Computed properties of Ca5Li2 (C2/c)

This crystal was derived from Ca5Au2 (C2/c) by replacing Au by Li.

How was it computed?
The geometry is from PBEsol (GPAW, 550 eV cutoff) under symmetry constraints.

Computing times, on virtual CPUs of a shared Intel Xeon server
Method | k-points | One run
PBEsol (GPAW) | 5×5×4 | 6.2 min on 8 CPUs
One run is the wall time to compute the 14-atom cell from scratch, at fixed geometry with those k-points, plus any analysis of its bands, orbitals and charges, which differs between methods.

An atom moved by 1.1 Å as the cell relaxed, so its bonds may not be those that it was built with. The cell's proportions changed by 56% as it relaxed. The density of states is a broadened average over interpolated bands, and can be 20% or more from the value at the Fermi level itself.

Where are the atoms?
The crystal is monoclinic (C2/c). Its primitive cell in extended XYZ format, in Å:
14
Lattice="-2.9023 -1.6206 8.3354 2.9023 -1.6206 8.3354 0 10.2604 -0.1681" pbc="T T T"
Ca -1.451 0.944 8.293
Ca 1.451 6.075 8.209
Ca -1.447 7.826 10.334
Ca 1.447 -0.807 6.168
Ca -1.447 4.323 6.084
Ca 1.447 2.696 10.418
Ca -1.457 0.993 11.997
Ca 1.457 6.026 4.505
Ca -1.457 0.896 4.589
Ca 1.457 6.124 11.913
Li -1.457 4.403 9.531
Li 1.457 2.616 6.971
Li -1.457 7.747 6.887
Li 1.457 -0.727 9.615

What does the calculation predict?
Method | Formation energy (eV/atom) | Volume per atom (Å³) | Density of states within 0.4 eV of E_F (states/eV per atom)
PBEsol | 0.036 | 35.35 | 1.08

It has no band gap in PBEsol, and the states at the Fermi level are mainly Ca d.

What is known of its stability?
The machine-learned potential MACE-MPA-0 relaxes the crystal into a higher symmetry, or very nearly so. In PBEsol it is unstable against its elements.